Relaxed structures: MnCo2Si

In MnCo2Si, every Mn atom was replaced by Li or Ti. Each began in the structure of MnCo2Si, and the atoms and the lattice relaxed within its symmetry.

MnCo2Si (Fm-3m), spin-polarized, relaxed in AM05 (VASP):
{"group": "Fm-3m", "cell": {"a": 5.551}, "sites": [["Co", "8c", 0.25, 0.25, 0.25], ["Mn", "4a", 0, 0, 0], ["Si", "4b", 0, 0, 0.5]]}

MnCo2Si (Fm-3m), spin-polarized, relaxed in r2SCAN-L (VASP):
{"group": "Fm-3m", "cell": {"a": 5.601}, "sites": [["Co", "8c", 0.25, 0.25, 0.25], ["Mn", "4a", 0, 0, 0], ["Si", "4b", 0, 0, 0.5]]}

MnCo2Si (Fm-3m), spin-polarized, relaxed in SCAN (VASP):
{"group": "Fm-3m", "cell": {"a": 5.57}, "sites": [["Co", "8c", 0.25, 0.25, 0.25], ["Mn", "4a", 0, 0, 0], ["Si", "4b", 0, 0, 0.5]]}

LiCo2Si (Fm-3m), relaxed in AM05 (VASP):
{"group": "Fm-3m", "cell": {"a": 5.396}, "sites": [["Co", "8c", 0.25, 0.25, 0.25], ["Li", "4a", 0, 0, 0], ["Si", "4b", 0, 0, 0.5]]}

LiCo2Si (Fm-3m), relaxed in r2SCAN-L (VASP):
{"group": "Fm-3m", "cell": {"a": 5.428}, "sites": [["Co", "8c", 0.25, 0.25, 0.25], ["Li", "4a", 0, 0, 0], ["Si", "4b", 0, 0, 0.5]]}

LiCo2Si (Fm-3m), relaxed in SCAN (VASP):
{"group": "Fm-3m", "cell": {"a": 5.382}, "sites": [["Co", "8c", 0.25, 0.25, 0.25], ["Li", "4a", 0, 0, 0], ["Si", "4b", 0, 0, 0.5]]}

TiCo2Si (Fm-3m), spin-polarized, relaxed in AM05 (VASP):
{"group": "Fm-3m", "cell": {"a": 5.669}, "sites": [["Co", "8c", 0.25, 0.25, 0.25], ["Si", "4b", 0, 0, 0.5], ["Ti", "4a", 0, 0, 0]]}

TiCo2Si (Fm-3m), spin-polarized, relaxed in r2SCAN-L (VASP):
{"group": "Fm-3m", "cell": {"a": 5.727}, "sites": [["Co", "8c", 0.25, 0.25, 0.25], ["Si", "4b", 0, 0, 0.5], ["Ti", "4a", 0, 0, 0]]}

TiCo2Si (Fm-3m), spin-polarized, relaxed in SCAN (VASP):
{"group": "Fm-3m", "cell": {"a": 5.702}, "sites": [["Co", "8c", 0.25, 0.25, 0.25], ["Si", "4b", 0, 0, 0.5], ["Ti", "4a", 0, 0, 0]]}

TiCo2Si (Fm-3m), spin-polarized, relaxed in LDA (CP2K):
{"group": "Fm-3m", "cell": {"a": 5.629}, "sites": [["Co", "8c", 0.25, 0.25, 0.25], ["Si", "4b", 0, 0, 0.5], ["Ti", "4a", 0, 0, 0]]}

LiCo2Si (Fm-3m), held on the lattice of MnCo2Si, spin-polarized, relaxed in r2SCAN (our DFT code):
{"group": "Fm-3m", "cell": {"a": 5.584}, "sites": [["Co", "8c", 0.25, 0.25, 0.25], ["Li", "4a", 0, 0, 0], ["Si", "4b", 0, 0, 0.5]]}

LiCo2Si (Fm-3m), held on the lattice of MnCo2Si, spin-polarized, relaxed in PBEsol (our DFT code):
{"group": "Fm-3m", "cell": {"a": 5.56}, "sites": [["Co", "8c", 0.25, 0.25, 0.25], ["Li", "4a", 0, 0, 0], ["Si", "4b", 0, 0, 0.5]]}

LiCo2Si (Fm-3m), held on the lattice of MnCo2Si, spin-polarized, relaxed in AM05 (VASP):
{"group": "Fm-3m", "cell": {"a": 5.551}, "sites": [["Co", "8c", 0.25, 0.25, 0.25], ["Li", "4a", 0, 0, 0], ["Si", "4b", 0, 0, 0.5]]}

LiCo2Si (Fm-3m), held on the lattice of MnCo2Si, spin-polarized, relaxed in r2SCAN-L (VASP):
{"group": "Fm-3m", "cell": {"a": 5.601}, "sites": [["Co", "8c", 0.25, 0.25, 0.25], ["Li", "4a", 0, 0, 0], ["Si", "4b", 0, 0, 0.5]]}

LiCo2Si (Fm-3m), held on the lattice of MnCo2Si, spin-polarized, relaxed in SCAN (VASP):
{"group": "Fm-3m", "cell": {"a": 5.57}, "sites": [["Co", "8c", 0.25, 0.25, 0.25], ["Li", "4a", 0, 0, 0], ["Si", "4b", 0, 0, 0.5]]}
